Computed properties of CdMn2GeO6 (P-3m1)

This crystal was modelled from CdMn2SiO6 (P-3m1; itself made from InMnO3 by substitution) by replacing Si by Ge.

Method
The geometry is from PBEsol (Quantum ESPRESSO, 60 Ry cutoff) under symmetry constraints. Values from the machine-learned potential PET-OMat-S follow a separate relaxation.

Computing times, on virtual CPUs of a shared server
Method | k-points | One run
PBEsol (Quantum ESPRESSO) | 11×11×3 | 3 min on 8 CPUs
PET-OMat-S | n/a | under 1 s on 1 CPU
One run is the wall time to compute the 10-atom cell from scratch, at fixed geometry with those k-points, plus any analysis of its bands, orbitals and charges, which differs between methods.

A machine-learned potential finds that this structure, once disturbed, distorts and gains at least 84 meV per atom. PBEsol often misses the gap of magnetic compounds like this one. The formation energy's elemental references include antiferromagnetic fcc Mn. The spins were started parallel, and another order may lie lower.

Structure
The crystal is trigonal (P-3m1). Its primitive cell in JSON:
{"lattice_angstrom": [[3.3015, 0.0, 0.0], [-1.6508, 2.8592, 0.0], [0.0, 0.0, 11.7623]], "species": ["O", "O", "O", "O", "O", "O", "Ge", "Mn", "Mn", "Cd"], "fractional": [[0.6667, 0.3333, 0.4249], [0.3333, 0.6667, 0.5751], [0.3333, 0.6667, 0.8955], [0.6667, 0.3333, 0.1045], [0.0, 0.0, 0.2697], [0.0, 0.0, 0.7303], [0.0, 0.0, 0.5], [0.6667, 0.3333, 0.2555], [0.3333, 0.6667, 0.7445], [0.0, 0.0, 0.0]]}

Properties
Formation energy (eV/atom): PBEsol gives −1.396
Spin moment per atom (μB): PBEsol gives 0.69
Volume per atom (Å³): PBEsol gives 11.10, PET-OMat-S gives 11.85
Bulk modulus (GPa): PET-OMat-S gives 137

It has no band gap in PBEsol, and the states at the Fermi level are mainly Mn d and O p.

Stability
At 0 K, PET-OMat-S finds it unstable, with imaginary vibration in a supercell of 40 atoms (down to 235i cm⁻¹).